Relaxed structures: Zn2SiO4

In Zn2SiO4, one Si atom in 4 was replaced by V, Cr or Nb. All runs used one cell of 28 atoms, in which the atoms and the lattice relaxed.

V substituting for Si in Zn2SiO4 (I-42d), 1 in 4, spin-polarized, relaxed in r2SCAN:
{"group": "P-4", "cell": {"a": 7.031, "c": 6.551}, "sites": [["O", "4h", 0.0155, 0.1916, 0.86], ["O", "4h", 0.0173, 0.3068, 0.3943], ["O", "4h", 0.1922, 0.5164, 0.1145], ["O", "4h", 0.2939, 0.5168, 0.6598], ["Si", "1a", 0, 0, 0], ["Si", "2g", 0, 0.5, 0.2551], ["V", "1d", 0.5, 0.5, 0.5], ["Zn", "4h", 0.1495, 0.7514, 0.6271], ["Zn", "4h", 0.2476, 0.3429, 0.886]]}

V substituting for Si in Zn2SiO4 (I-42d), 1 in 4, spin-polarized, relaxed in PBEsol:
{"group": "P-4", "cell": {"a": 7.04, "c": 6.528}, "sites": [["O", "4h", 0.0157, 0.1927, 0.8593], ["O", "4h", 0.0176, 0.3061, 0.3951], ["O", "4h", 0.1935, 0.5165, 0.1135], ["O", "4h", 0.2947, 0.5169, 0.6587], ["Si", "1a", 0, 0, 0], ["Si", "2g", 0, 0.5, 0.2547], ["V", "1d", 0.5, 0.5, 0.5], ["Zn", "4h", 0.1506, 0.7515, 0.6269], ["Zn", "4h", 0.2475, 0.3424, 0.8854]]}

V substituting for Si in Zn2SiO4 (I-42d), 1 in 4, spin-polarized, relaxed in r2SCAN+rVV10:
{"group": "P-4", "cell": {"a": 7.008, "c": 6.535}, "sites": [["O", "4h", 0.0144, 0.1926, 0.8604], ["O", "4h", 0.0163, 0.3058, 0.3938], ["O", "4h", 0.1932, 0.5153, 0.1149], ["O", "4h", 0.2928, 0.5157, 0.6592], ["Si", "1a", 0, 0, 0], ["Si", "2g", 0, 0.5, 0.2551], ["V", "1d", 0.5, 0.5, 0.5], ["Zn", "4h", 0.15, 0.7514, 0.6269], ["Zn", "4h", 0.2477, 0.3423, 0.8862]]}

V substituting for Si in Zn2SiO4 (I-42d), 1 in 4, spin-polarized, relaxed in HSE06:
{"group": "P-4", "cell": {"a": 7.052, "c": 6.576}, "sites": [["O", "4h", 0.0159, 0.1905, 0.8599], ["O", "4h", 0.0176, 0.308, 0.3943], ["O", "4h", 0.1911, 0.5167, 0.1141], ["O", "4h", 0.2959, 0.5171, 0.6588], ["Si", "1a", 0, 0, 0], ["Si", "2g", 0, 0.5, 0.2547], ["V", "1d", 0.5, 0.5, 0.5], ["Zn", "4h", 0.1495, 0.7514, 0.6272], ["Zn", "4h", 0.2474, 0.3431, 0.8852]]}

Cr substituting for Si in Zn2SiO4 (I-42d), 1 in 4, spin-polarized, relaxed in r2SCAN:
{"group": "P-4", "cell": {"a": 7.032, "c": 6.517}, "sites": [["Cr", "1d", 0.5, 0.5, 0.5], ["O", "4h", 0.0158, 0.192, 0.8595], ["O", "4h", 0.0165, 0.3061, 0.392], ["O", "4h", 0.1928, 0.5157, 0.1128], ["O", "4h", 0.2917, 0.5152, 0.6523], ["Si", "1a", 0, 0, 0], ["Si", "2g", 0, 0.5, 0.2534], ["Zn", "4h", 0.1502, 0.752, 0.6257], ["Zn", "4h", 0.2486, 0.3431, 0.883]]}

Cr substituting for Si in Zn2SiO4 (I-42d), 1 in 4, spin-polarized, relaxed in PBEsol:
{"group": "P-4", "cell": {"a": 7.036, "c": 6.5}, "sites": [["Cr", "1d", 0.5, 0.5, 0.5], ["O", "4h", 0.0161, 0.1931, 0.8589], ["O", "4h", 0.0168, 0.3051, 0.3927], ["O", "4h", 0.194, 0.5159, 0.1122], ["O", "4h", 0.2917, 0.5154, 0.6518], ["Si", "1a", 0, 0, 0], ["Si", "2g", 0, 0.5, 0.2534], ["Zn", "4h", 0.151, 0.7518, 0.6259], ["Zn", "4h", 0.2487, 0.3431, 0.8824]]}

Cr substituting for Si in Zn2SiO4 (I-42d), 1 in 4, spin-polarized, relaxed in r2SCAN+rVV10:
{"group": "P-4", "cell": {"a": 7.009, "c": 6.5}, "sites": [["Cr", "1d", 0.5, 0.5, 0.5], ["O", "4h", 0.0145, 0.193, 0.8601], ["O", "4h", 0.0153, 0.305, 0.3913], ["O", "4h", 0.1939, 0.5145, 0.1134], ["O", "4h", 0.2903, 0.5137, 0.6513], ["Si", "1a", 0, 0, 0], ["Si", "2g", 0, 0.5, 0.2534], ["Zn", "4h", 0.1508, 0.752, 0.6256], ["Zn", "4h", 0.2487, 0.3425, 0.883]]}

Cr substituting for Si in Zn2SiO4 (I-42d), 1 in 4, spin-polarized, relaxed in HSE06:
{"group": "P-4", "cell": {"a": 7.054, "c": 6.542}, "sites": [["Cr", "1d", 0.5, 0.5, 0.5], ["O", "4h", 0.0162, 0.1907, 0.8593], ["O", "4h", 0.017, 0.3075, 0.3923], ["O", "4h", 0.1916, 0.5162, 0.1125], ["O", "4h", 0.2943, 0.5159, 0.6521], ["Si", "1a", 0, 0, 0], ["Si", "2g", 0, 0.5, 0.2533], ["Zn", "4h", 0.1502, 0.7519, 0.6259], ["Zn", "4h", 0.2484, 0.3432, 0.8826]]}

Nb substituting for Si in Zn2SiO4 (I-42d), 1 in 4, relaxed in r2SCAN (doubtful: a missing or small moment may come from starting with too little spin, or none):
{"group": "P-4", "cell": {"a": 7.098, "c": 6.625}, "sites": [["Nb", "1d", 0.5, 0.5, 0.5], ["O", "4h", 0.0188, 0.1901, 0.8617], ["O", "4h", 0.022, 0.3086, 0.398], ["O", "4h", 0.1923, 0.5188, 0.1226], ["O", "4h", 0.2868, 0.5197, 0.6647], ["Si", "1a", 0, 0, 0], ["Si", "2g", 0, 0.5, 0.2602], ["Zn", "4h", 0.1393, 0.7573, 0.6278], ["Zn", "4h", 0.2463, 0.3433, 0.898]]}

Nb substituting for Si in Zn2SiO4 (I-42d), 1 in 4, relaxed in PBEsol:
{"group": "P-4", "cell": {"a": 7.109, "c": 6.596}, "sites": [["Nb", "1d", 0.5, 0.5, 0.5], ["O", "4h", 0.0186, 0.1914, 0.8611], ["O", "4h", 0.0218, 0.3076, 0.3985], ["O", "4h", 0.1939, 0.5183, 0.1218], ["O", "4h", 0.2871, 0.519, 0.6635], ["Si", "1a", 0, 0, 0], ["Si", "2g", 0, 0.5, 0.2599], ["Zn", "4h", 0.1409, 0.7574, 0.6277], ["Zn", "4h", 0.2464, 0.3419, 0.8978]]}

Nb substituting for Si in Zn2SiO4 (I-42d), 1 in 4, relaxed in r2SCAN+rVV10 (doubtful: a missing or small moment may come from starting with too little spin, or none):
{"group": "P-4", "cell": {"a": 7.075, "c": 6.607}, "sites": [["Nb", "1d", 0.5, 0.5, 0.5], ["O", "4h", 0.018, 0.1911, 0.8621], ["O", "4h", 0.0214, 0.3077, 0.3978], ["O", "4h", 0.1933, 0.5181, 0.1233], ["O", "4h", 0.2857, 0.5188, 0.6645], ["Si", "1a", 0, 0, 0], ["Si", "2g", 0, 0.5, 0.2605], ["Zn", "4h", 0.1396, 0.7572, 0.6278], ["Zn", "4h", 0.2465, 0.343, 0.8983]]}
